Relaxed structures: HfRhP

Biaxial strain was applied to HfRhP in the (001) plane. Positive strain is tensile. The atoms and the rest of the lattice relaxed, so that the only stress is the imposed one.

HfRhP (Pnma), relaxed in r2SCAN+SOC:
{"group": "Pnma", "cell": {"a": 6.449, "b": 3.767, "c": 7.375}, "sites": [["Hf", "4c", 0.0285, 0.25, 0.8199], ["P", "4c", 0.2432, 0.75, 0.6234], ["Rh", "4c", 0.1445, 0.25, 0.4366]]}

HfRhP (Pnma), relaxed in HSE03:
{"group": "Pnma", "cell": {"a": 6.447, "b": 3.765, "c": 7.353}, "sites": [["Hf", "4c", 0.0278, 0.25, 0.8189], ["P", "4c", 0.2431, 0.75, 0.6226], ["Rh", "4c", 0.1445, 0.25, 0.4366]]}

HfRhP (Pnma), -1.5% biaxial strain in the (001) plane, relaxed in r2SCAN:
{"group": "Pnma", "cell": {"a": 6.355, "b": 3.711, "c": 7.465}, "sites": [["Hf", "4c", 0.0301, 0.25, 0.8209], ["P", "4c", 0.2421, 0.75, 0.6239], ["Rh", "4c", 0.1446, 0.25, 0.4352]]}

HfRhP (Pnma), -1.5% biaxial strain in the (001) plane, relaxed in PBEsol:
{"group": "Pnma", "cell": {"a": 6.303, "b": 3.696, "c": 7.425}, "sites": [["Hf", "4c", 0.0297, 0.25, 0.8214], ["P", "4c", 0.2407, 0.75, 0.6241], ["Rh", "4c", 0.1442, 0.25, 0.436]]}

HfRhP (Pnma), -1.5% biaxial strain in the (001) plane, relaxed in r2SCAN+SOC:
{"group": "Pnma", "cell": {"a": 6.352, "b": 3.71, "c": 7.463}, "sites": [["Hf", "4c", 0.0301, 0.25, 0.8211], ["P", "4c", 0.2422, 0.75, 0.6239], ["Rh", "4c", 0.1445, 0.25, 0.4351]]}

HfRhP (Pnma), -1.5% biaxial strain in the (001) plane, relaxed in HSE03:
{"group": "Pnma", "cell": {"a": 6.35, "b": 3.709, "c": 7.438}, "sites": [["Hf", "4c", 0.0294, 0.25, 0.8201], ["P", "4c", 0.242, 0.75, 0.6232], ["Rh", "4c", 0.1444, 0.25, 0.4351]]}

HfRhP (Pnma), -1.5% biaxial strain in the (001) plane, relaxed in HSE06:
{"group": "Pnma", "cell": {"a": 6.349, "b": 3.707, "c": 7.43}, "sites": [["Hf", "4c", 0.0293, 0.25, 0.82], ["P", "4c", 0.2422, 0.75, 0.6231], ["Rh", "4c", 0.1443, 0.25, 0.4351]]}

HfRhP (Pnma), +1.5% biaxial strain in the (001) plane, relaxed in r2SCAN:
{"group": "Pnma", "cell": {"a": 6.549, "b": 3.824, "c": 7.296}, "sites": [["Hf", "4c", 0.0268, 0.25, 0.8186], ["P", "4c", 0.2444, 0.75, 0.6226], ["Rh", "4c", 0.1447, 0.25, 0.438]]}

HfRhP (Pnma), +1.5% biaxial strain in the (001) plane, relaxed in PBEsol:
{"group": "Pnma", "cell": {"a": 6.495, "b": 3.808, "c": 7.26}, "sites": [["Hf", "4c", 0.0262, 0.25, 0.8195], ["P", "4c", 0.242, 0.75, 0.6228], ["Rh", "4c", 0.1439, 0.25, 0.4385]]}

HfRhP (Pnma), +1.5% biaxial strain in the (001) plane, relaxed in r2SCAN+SOC:
{"group": "Pnma", "cell": {"a": 6.545, "b": 3.823, "c": 7.295}, "sites": [["Hf", "4c", 0.0268, 0.25, 0.8187], ["P", "4c", 0.2444, 0.75, 0.6226], ["Rh", "4c", 0.1447, 0.25, 0.4379]]}

HfRhP (Pnma), +1.5% biaxial strain in the (001) plane, relaxed in HSE03:
{"group": "Pnma", "cell": {"a": 6.544, "b": 3.822, "c": 7.276}, "sites": [["Hf", "4c", 0.0263, 0.25, 0.8177], ["P", "4c", 0.2443, 0.75, 0.6218], ["Rh", "4c", 0.1448, 0.25, 0.4379]]}

HfRhP (Pnma), +1.5% biaxial strain in the (001) plane, relaxed in HSE06:
{"group": "Pnma", "cell": {"a": 6.543, "b": 3.82, "c": 7.269}, "sites": [["Hf", "4c", 0.0261, 0.25, 0.8176], ["P", "4c", 0.2445, 0.75, 0.6217], ["Rh", "4c", 0.1448, 0.25, 0.4379]]}

HfRhP (Pnma), +3% biaxial strain in the (001) plane, relaxed in r2SCAN:
{"group": "Pnma", "cell": {"a": 6.645, "b": 3.881, "c": 7.223}, "sites": [["Hf", "4c", 0.0251, 0.25, 0.8174], ["P", "4c", 0.2458, 0.75, 0.6216], ["Rh", "4c", 0.1452, 0.25, 0.4393]]}

HfRhP (Pnma), +3% biaxial strain in the (001) plane, relaxed in PBEsol:
{"group": "Pnma", "cell": {"a": 6.591, "b": 3.865, "c": 7.189}, "sites": [["Hf", "4c", 0.0243, 0.25, 0.8185], ["P", "4c", 0.2429, 0.75, 0.6218], ["Rh", "4c", 0.1439, 0.25, 0.4394]]}

HfRhP (Pnma), +3% biaxial strain in the (001) plane, relaxed in r2SCAN+SOC:
{"group": "Pnma", "cell": {"a": 6.642, "b": 3.88, "c": 7.221}, "sites": [["Hf", "4c", 0.0251, 0.25, 0.8175], ["P", "4c", 0.2459, 0.75, 0.6216], ["Rh", "4c", 0.1453, 0.25, 0.4393]]}

HfRhP (Pnma), +3% biaxial strain in the (001) plane, relaxed in HSE03:
{"group": "Pnma", "cell": {"a": 6.641, "b": 3.878, "c": 7.205}, "sites": [["Hf", "4c", 0.0247, 0.25, 0.8164], ["P", "4c", 0.2457, 0.75, 0.6208], ["Rh", "4c", 0.1454, 0.25, 0.4392]]}

HfRhP (Pnma), +3% biaxial strain in the (001) plane, relaxed in HSE06:
{"group": "Pnma", "cell": {"a": 6.639, "b": 3.876, "c": 7.198}, "sites": [["Hf", "4c", 0.0245, 0.25, 0.8163], ["P", "4c", 0.246, 0.75, 0.6207], ["Rh", "4c", 0.1454, 0.25, 0.4392]]}

HfRhP (Pnma), +3% biaxial strain in the (001) plane, other dimensions held, relaxed in r2SCAN:
{"group": "Pnma", "cell": {"a": 6.645, "b": 3.881, "c": 7.377}, "sites": [["Hf", "4c", 0.027, 0.25, 0.8175], ["P", "4c", 0.2458, 0.75, 0.6222], ["Rh", "4c", 0.1454, 0.25, 0.4383]]}

HfRhP (Pnma), +3% biaxial strain in the (001) plane, other dimensions held, relaxed in PBEsol:
{"group": "Pnma", "cell": {"a": 6.591, "b": 3.865, "c": 7.339}, "sites": [["Hf", "4c", 0.0261, 0.25, 0.8185], ["P", "4c", 0.2428, 0.75, 0.6222], ["Rh", "4c", 0.1439, 0.25, 0.4385]]}

HfRhP (Pnma), +3% biaxial strain in the (001) plane, other dimensions held, relaxed in r2SCAN+SOC:
{"group": "Pnma", "cell": {"a": 6.642, "b": 3.88, "c": 7.375}, "sites": [["Hf", "4c", 0.0271, 0.25, 0.8176], ["P", "4c", 0.2459, 0.75, 0.6223], ["Rh", "4c", 0.1455, 0.25, 0.4382]]}

HfRhP (Pnma), +3% biaxial strain in the (001) plane, other dimensions held, relaxed in HSE03:
{"group": "Pnma", "cell": {"a": 6.641, "b": 3.878, "c": 7.353}, "sites": [["Hf", "4c", 0.0265, 0.25, 0.8165], ["P", "4c", 0.2457, 0.75, 0.6214], ["Rh", "4c", 0.1456, 0.25, 0.4382]]}

HfRhP (Pnma), +3% biaxial strain in the (001) plane, other dimensions held, relaxed in HSE06:
{"group": "Pnma", "cell": {"a": 6.639, "b": 3.876, "c": 7.345}, "sites": [["Hf", "4c", 0.0263, 0.25, 0.8164], ["P", "4c", 0.246, 0.75, 0.6212], ["Rh", "4c", 0.1456, 0.25, 0.4382]]}
